Relaxed structures: SnSiGe2

In SnSiGe2, a fraction x of the Ge atoms was replaced by C. Every composition used one cell of 8 atoms with 4 of these sites, and the atoms and the lattice relaxed.

SnSiC2 (R3m), relaxed in PBE (VASP):
{"group": "R3m", "cell": {"a": 3.348, "c": 16.51}, "sites": [["C", "3a", 0, 0, 0.1144], ["C", "3a", 0, 0, 0.634], ["Si", "3a", 0, 0, 0.0019], ["Sn", "3a", 0, 0, 0.4996]]}
